Orthorhombic Rb2Na2MgZn3As4 from first principles

This crystal was modelled from KNaMg2As2 (P4mm) by replacing K by Rb, then replacing 75% of the Mg by Zn in an ordered pattern.

Method
Our DFT code relaxed the cell in HSE06, with our DFT code's soft PAW datasets, plane waves to 420 eV, Gaussian smearing of 0.02 eV. That geometry also served for mBJ (VASP) and the hybrid PBE0-1/3 (VASP). A copy was also relaxed with r2SCAN (our DFT code).

Computing times, on virtual CPUs of a shared AMD EPYC server
Method | k-points | One run
HSE06 (our DFT code) | 4×4×4 | 87 s on 4 CPUs
HSE06 (VASP) | 3×3×3 | not given
r2SCAN (our DFT code) | 4×4×4 | 73 s on 1 CPU
mBJ (VASP) | 4×4×4 | not given
PBE0-1/3 (VASP) | 2×2×2 | not given
One run is the wall time to compute the 12-atom cell from scratch, at fixed geometry with those k-points, plus any analysis of its bands, orbitals and charges, which differs between methods. Semilocal runs correct the energies, forces and stresses of HSE06 (VASP) for a coarse k-mesh, and a single run's time leaves them out.

PBE0-1/3 is a global hybrid on PBE, with a third of exact exchange in place of PBE0's quarter. PBE0-1/3 typically makes a semiconductor's gap 1.1 eV too wide.

Properties
Property | Method and value
Band gap (eV) | HSE06 gives 0.88, r2SCAN gives 0.68, mBJ gives 1.54, PBE0-1/3 gives 1.94
Formation energy (eV/atom) | HSE06 gives −0.554, r2SCAN gives −0.590
Volume per atom (Å³) | HSE06 gives 25.56, r2SCAN gives 25.23
Harmonic-mean electron mass (m_e) | r2SCAN gives 0.112, mBJ gives 0.230

In HSE06 the gap is nearly direct in this ordered cell; the conduction edge is mainly As s and Zn s. vdW-DF2 typically makes a semiconductor's gap 1.0 eV too narrow. VdW-DF2 in the program VASP disagrees on the band gap, giving 0.00 eV. BLYP in the program VASP disagrees on the volume per atom, giving 27.78 Å³.

Stability
At 0 K, PBEsol in our DFT code finds no imaginary vibration at the zone centre.

Structure
The crystal is orthorhombic, Fmm2 (No. 42), with a = 8.551 Å, b = 8.622 Å, c = 16.638 Å. Its sites are Na 8c (0, 0.243, 0.4236); Zn 8b (1/4, 1/4, 0.0617), 4a (0, 0, 0.5625); Mg 4a (0, 0, 0.0606); Rb 8d (0.251, 0, 0.2475); As 8d (0.247, 0, 0.4657), 8c (0, 0.255, 0.1484).